Relaxed structures: TaOsHgZn

In TaOsHgZn at 8 GPa, every Hg atom was replaced by Mg, Ag, In or Au. Each began in the structure of TaOsHgZn, and the atoms and the lattice relaxed at 8 GPa within its symmetry.

TaOsMgZn (P4mm), at 8 GPa, relaxed in PBEsol (VASP):
{"group": "P4mm", "cell": {"a": 3.226, "c": 5.85}, "sites": [["Mg", "1b", 0.5, 0.5, 0.2729], ["Os", "1a", 0, 0, 0.5364], ["Ta", "1a", 0, 0, 0.9612], ["Zn", "1b", 0.5, 0.5, 0.7296]]}

TaOsAgZn (P4mm), at 8 GPa, relaxed in PBEsol (VASP):
{"group": "P4mm", "cell": {"a": 3.28, "c": 5.551}, "sites": [["Ag", "1b", 0.5, 0.5, 0.2541], ["Os", "1a", 0, 0, 0.5351], ["Ta", "1a", 0, 0, 0.979], ["Zn", "1b", 0.5, 0.5, 0.7318]]}

TaOsInZn (P4mm), at 8 GPa, relaxed in PBEsol (VASP):
{"group": "P4mm", "cell": {"a": 3.08, "c": 6.535}, "sites": [["In", "1b", 0.5, 0.5, 0.2708], ["Os", "1a", 0, 0, 0.5335], ["Ta", "1a", 0, 0, 0.9654], ["Zn", "1b", 0.5, 0.5, 0.7302]]}

TaOsAuZn (P4mm), at 8 GPa, relaxed in PBEsol (VASP):
{"group": "P4mm", "cell": {"a": 3.309, "c": 5.501}, "sites": [["Au", "1b", 0.5, 0.5, 0.2476], ["Os", "1a", 0, 0, 0.5353], ["Ta", "1a", 0, 0, 0.9866], ["Zn", "1b", 0.5, 0.5, 0.7305]]}
